PbZn3STe3 (R3m)

This crystal was derived from MgCd3STe3 (R3m; itself made from CdTe by substitution) by replacing Mg by Hg, then replacing Cd by Zn, then replacing Hg by Pb.

Method
Structure relaxed by r2SCAN in our DFT code. Also run on that structure: the hybrid HSE06 (VASP). Relaxed separately: PBEsol (our DFT code).

Computing times, on virtual CPUs of a shared AMD EPYC server
Method | k-points | One run
r2SCAN (our DFT code) | 6×6×6 | 91 s on 1 CPU
PBEsol (our DFT code) | 6×6×6 | 49 s on 1 CPU
r2SCAN+SOC (our DFT code) | 6×6×6 | 2.1 min on 2 CPUs
HLE17 (VASP) | 6×6×6 | not given
HSE06 (VASP) | 4×4×4 | not given
HISS (our DFT code) | 4×4×4 | 88 s on 2 CPUs
One run is the wall time to compute the 8-atom cell from scratch, at fixed geometry with those k-points, plus any analysis of its bands, orbitals and charges, which differs between methods. Semilocal runs correct the energies, forces and stresses of HISS (our DFT code) for a coarse k-mesh, and a single run's time leaves them out.

A machine-learned potential finds that this structure, once disturbed, distorts and gains at least 35 meV per atom. Spin-orbit coupling is left out of the properties listed below, though the crystal holds Pb and Te. The formation energy's elemental references include the S8 molecule.

Properties
Band gap (eV): r2SCAN gives 0.32, HSE06 gives 0.72, PBEsol gives 0.05
Formation energy (eV/atom): r2SCAN gives −0.500, PBEsol gives −0.340
Volume per atom (Å³): r2SCAN gives 29.67, PBEsol gives 28.86
Harmonic-mean electron mass (m_e): r2SCAN gives 0.530

In r2SCAN the gap is indirect; the valence edge is mainly Te p. HLE17 in the program VASP disagrees on the harmonic-mean electron mass, giving 0.735 m_e.

Stability
At 0 K, r2SCAN finds a vibration that is very soft or unstable.

Structure
The crystal is trigonal (R3m). Its primitive cell in JSON:
{"lattice_angstrom": [[4.2281, 0.0, 0.0], [-2.114, -3.6616, 0.0], [0.0, 2.4411, -15.3313]], "species": ["Pb", "S", "Zn", "Zn", "Zn", "Te", "Te", "Te"], "fractional": [[0.0033, 0.0066, 0.0099], [0.8171, 0.6342, 0.4513], [0.7653, 0.5306, 0.2959], [0.4949, 0.9897, 0.4846], [0.2395, 0.479, 0.7184], [0.0781, 0.1562, 0.2343], [0.5538, 0.1077, 0.6615], [0.2981, 0.5961, 0.8942]]}